Relaxed structures: Ge3Si

In Ge3Si, every Ge atom was replaced by Sn or Pb. Each began in the structure of Ge3Si, and the atoms and the lattice relaxed within its symmetry.

Ge3Si (P-6m2), relaxed in PBEsol (GPAW):
{"group": "P-6m2", "cell": {"a": 3.96, "c": 13.047}, "sites": [["Ge", "2g", 0, 0, 0.0945], ["Ge", "2h", "1/3", "2/3", 0.1593], ["Ge", "2h", "1/3", "2/3", 0.3486], ["Si", "2g", 0, 0, 0.4093]]}

Sn3Si (P-6m2), relaxed in PBEsol (GPAW):
{"group": "P-6m2", "cell": {"a": 4.399, "c": 14.595}, "sites": [["Si", "2g", 0, 0, 0.4184], ["Sn", "2g", 0, 0, 0.0961], ["Sn", "2h", "1/3", "2/3", 0.1698], ["Sn", "2h", "1/3", "2/3", 0.3633]]}

Sn3Si (P-6m2), relaxed in r2SCAN (VASP):
{"group": "P-6m2", "cell": {"a": 4.428, "c": 14.689}, "sites": [["Si", "2g", 0, 0, 0.4188], ["Sn", "2g", 0, 0, 0.0963], ["Sn", "2h", "1/3", "2/3", 0.1687], ["Sn", "2h", "1/3", "2/3", 0.3623]]}

Pb3Si (P-6m2), unstable to distortion according to a learned potential, relaxed in r2SCAN (VASP):
{"group": "P-6m2", "cell": {"a": 3.433, "c": 22.586}, "sites": [["Pb", "2g", 0, 0, 0.0765], ["Pb", "2h", "1/3", "2/3", 0.1967], ["Pb", "2h", "1/3", "2/3", 0.3461], ["Si", "2g", 0, 0, 0.4483]]}
